Relaxed structures: Si5C4Ge

In Si5C4Ge, one Si atom in 15 (next to 3 C) was replaced by P or Ga. All runs used one cell of 30 atoms, in which the atoms and the lattice relaxed.

Si5C4Ge (Cm), relaxed in PBE:
{"group": "Cm", "cell": {"a": 5.582, "b": 16.661, "c": 3.133, "beta": 124.13}, "sites": [["C", "4b", 0.0039, 0.3881, 0.0039], ["C", "4b", 0.0072, 0.207, 0.0072], ["Ge", "2a", 0.0154, 0, 0.0151], ["Si", "2a", 0.1384, 0.5, 0.1382], ["Si", "4b", 0.2653, 0.2982, 0.2654], ["Si", "4b", 0.2718, 0.1201, 0.2718]]}

Si5C4Ge (Cm), relaxed in r2SCAN:
{"group": "Cm", "cell": {"a": 5.569, "b": 16.48, "c": 3.137, "beta": 124.28}, "sites": [["C", "4b", 0.4935, 0.2933, 0.9934], ["C", "4b", 0.4976, 0.111, 0.9976], ["Ge", "2a", 0.4878, 0.5, 0.9879], ["Si", "2a", 0.3518, 0, 0.8519], ["Si", "4b", 0.2288, 0.3808, 0.7288], ["Si", "4b", 0.2353, 0.2015, 0.7352]]}

P substituting for Si (next to 3 C) in Si5C4Ge (Cm), 1 in 15, relaxed in PBE:
30
Lattice="-3.0994 -0.0012 -4.5784 -6.1639 -0.0018 4.5544 1.5523 8.5057 2.2897" pbc="T T T"
C -4.632 1.901 -2.388
Si -3.116 2.001 -1.251
Si -6.192 2.064 -1.324
Si -3.108 5.055 -1.231
Si -3.1 8.489 -0.766
Ge -9.049 0.028 -0.076
C -6.182 3.491 -0.087
C -3.093 3.516 -0.081
C -3.084 6.587 -0.091
Si -4.649 3.448 1.034
Si -4.64 6.424 0.992
Si -7.699 3.41 1.061
Si -1.552 3.449 1.055
Si -1.566 6.499 1.064
Si -7.37 0.011 1.769
Si -4.83 0.024 1.926
Ge -4.629 8.497 2.009
C -4.657 2.007 2.221
C -7.695 4.979 2.223
C -4.632 4.989 2.205
C -1.556 4.99 2.23
C -7.689 1.912 2.273
Ge -1.792 8.503 2.285
Si -3.113 5.028 3.338
Si -6.144 2.109 3.356
Si -6.129 5.078 3.369
C -6.156 3.569 4.538
C -3.158 6.473 4.559
C -6.083 6.59 4.606
P -4.586 6.409 5.669

P substituting for Si (next to 3 C) in Si5C4Ge (Cm), 1 in 15, relaxed in r2SCAN:
30
Lattice="-3.0895 -0.0014 -4.5566 -6.1435 -0.0026 4.5323 1.5481 8.4423 2.2786" pbc="T T T"
C -4.616 1.879 -2.379
Si -6.17 2.04 -1.317
Si -3.107 1.974 -1.243
Si -3.098 5.018 -1.225
Si -3.09 8.425 -0.807
Ge -9.014 0.022 -0.074
C -6.16 3.459 -0.085
C -3.084 3.487 -0.081
C -3.073 6.545 -0.091
Si -4.634 3.423 1.032
Si -1.546 3.421 1.048
Si -4.623 6.385 0.989
Si -7.673 3.379 1.058
Si -1.563 6.462 1.061
Si -7.336 0.012 1.727
Si -4.815 0.027 1.923
Ge -4.615 8.434 1.994
C -4.64 1.999 2.217
C -7.669 4.941 2.216
C -4.616 4.958 2.196
C -1.551 4.955 2.219
C -7.663 1.888 2.268
Ge -1.806 8.439 2.288
Si -6.121 2.082 3.346
Si -3.103 4.99 3.324
Si -6.107 5.043 3.356
C -6.134 3.541 4.518
C -3.147 6.42 4.542
C -6.063 6.551 4.589
P -4.567 6.363 5.644

Ga substituting for Si (next to 3 C) in Si5C4Ge (Cm), 1 in 15, relaxed in PBE:
30
Lattice="-3.1582 0.0047 -4.6634 -6.3173 -0.0039 4.6639 1.5784 8.2827 2.3238" pbc="T T T"
Si -4.714 0.009 -2.997
C -4.739 1.847 -2.322
C -1.587 4.757 -2.299
Si -3.147 1.996 -1.262
Si -6.32 1.996 -1.249
Si -3.147 4.936 -1.233
Ge -3.117 0.005 -0.073
C -0.096 6.462 -0.093
Ge -6.334 0.003 -0.046
C -6.319 3.446 -0.023
C -3.166 3.426 -0.008
C -3.156 6.45 -0.005
Si -4.736 6.306 1.049
Si -1.574 6.293 1.046
Si -7.902 3.334 1.111
Si -4.742 3.341 1.107
Si -1.571 3.337 1.098
C -7.896 1.82 2.318
C -4.738 1.832 2.33
C -1.57 4.847 2.292
C -4.742 4.863 2.302
Si -6.325 1.998 3.404
Si -6.343 4.946 3.425
Si -3.146 4.967 3.419
Si -3.131 8.28 3.946
Si -6.37 8.271 3.962
Ge -6.343 0.021 4.575
C -6.309 3.434 4.643
C -3.066 6.472 4.577
Ga -4.744 6.269 5.708

Ga substituting for Si (next to 3 C) in Si5C4Ge (Cm), 1 in 15, relaxed in r2SCAN:
30
Lattice="-3.153 0.0047 -4.6409 -6.3062 -0.0044 4.6411 1.5762 8.2137 2.3121" pbc="T T T"
Si -4.711 0.008 -3.02
C -4.732 1.821 -2.31
C -1.583 4.725 -2.288
Si -3.143 1.965 -1.254
Si -6.309 1.967 -1.242
Si -3.14 4.898 -1.228
Ge -3.124 0.005 -0.061
C -0.092 6.416 -0.086
Ge -6.319 0.002 -0.04
C -6.307 3.411 -0.023
C -3.161 3.393 -0.01
C -3.15 6.406 -0.005
Si -4.728 6.264 1.045
Si -1.572 6.254 1.042
Si -7.888 3.306 1.109
Si -4.733 3.311 1.103
Si -1.569 3.307 1.094
C -7.881 1.795 2.312
C -4.73 1.809 2.321
C -4.733 4.826 2.291
C -1.567 4.811 2.281
Si -6.314 1.968 3.392
Si -6.332 4.909 3.412
Si -3.141 4.928 3.406
Si -6.347 8.2 3.914
Si -3.132 8.209 3.906
Ge -6.325 0.02 4.567
C -6.298 3.401 4.622
C -3.063 6.422 4.561
Ga -4.735 6.233 5.686
